Li4V3GaO8 (C2/m)

The starting structure is that of Li4Cr3AlO8 (C2), with Cr replaced by V, and Al replaced by Ga.

VASP relaxed the atoms and the lattice in PBE+U, with PBE PAW potentials (Li_sv, O, V_pv, Ga_d), a 520 eV cutoff, Gaussian smearing of 0.05 eV, U = 3.25 eV on V d and 5×5×5 k-points along the computed cell's own vectors. r2SCAN was run once at that geometry, with no U, from the same starting spins. The spins are collinear and spin–orbit coupling is left out, so no moment has an orbital part. An atom's moment is the part within a sphere round it, so the atoms' moments needn't add up to the cell's. In a test, such moments on V to Ni lay typically 0.2 to 0.4 μB from measured ordered moments. In a test, a search of spin orders like the one below ended with antiparallel spins for three in four known antiferromagnets, and with parallel ones for seven in eight ferromagnets.

Computing times, on virtual CPUs of a shared server
Method | k-points | Work | Runs | Total CPU time
PBE+U (VASP) | 5×5×5 | 1 cell of 16 atoms, relaxed | 8 | 2.6 h
r2SCAN (VASP) | 5×5×5 | 1 cell of 16 atoms, fixed geometry | 1 | 41 min
A total includes any relaxation, mostly from another method's geometry, and further runs for band edges, spin states, other properties or references, whose cells and meshes can differ.

The PBE+U formation energy is against the pure elements, each relaxed by the same method but with no U on V. It includes the fitted corrections of Wang et al. (2021) that the Materials Project uses: −0.687 eV for each O and −1.700 eV for each V. In a test on known compounds, such values lay typically 0.05 eV per atom from measured enthalpies, and over 0.18 in one case of ten. It doesn't show whether the crystal is stable against other compounds.

Net spin moment of the 16-atom cell: PBE+U gives 2.00 μB, r2SCAN gives 2.00 μB
Formation energy: PBE+U gives −2.445 eV/atom
Volume: PBE+U gives 9.40 Å³ per atom

In PBE+U the state given has antiparallel spins that don't cancel, and a gap at the computed k-points. Its spins started with sizes of 3 μB on V. The crystal was first relaxed from a start with parallel spins, and two other patterns of signs were then tried at that geometry. The lower lay 198 meV per atom of V below the first state, so it was relaxed in its turn and is the one given. The first had parallel spins, with a net moment of 6.00 μB for this cell. An order that wasn't tried may lie lower. The relaxation kept the symmetry of the atoms and their starting spins. Any distortions of under 0.02 Å were then averaged out. The crystal started in the space group C2 and ended in C2/m. That change may belong to this one state at 0 K, and need not be seen in a sample.

The crystal is monoclinic, C2/m (No. 12), with a = 10.381 Å, b = 5.952 Å, c = 5.176 Å, β = 109.8°. These and the sites are of the conventional cell, and the computed one has 16 atoms.

Element | Site | Position | Spin moment in PBE+U (μB) | Spin moment in r2SCAN (μB)
Li | 4e | 1/4, 1/4, 0 | 0.00 | 0.00
Li | 4i | 0.2477, 0, 0.4902 | 0.00 | 0.00
O | 4i | 0.1123, 0, 0.7441 | −0.01 | −0.01
O | 4i | 0.3846, 0, 0.2579 | 0.00 | 0.00
O | 8j | 0.1151, 0.2471, 0.2397 | 0.01 | 0.01
V | 4h | 0, 0.2509, 1/2 | 1.86 | 1.78
V | 2b | 0, 1/2, 0 | −1.83 | −1.73
Ga | 2a | 0, 0, 0 | 0.01 | 0.01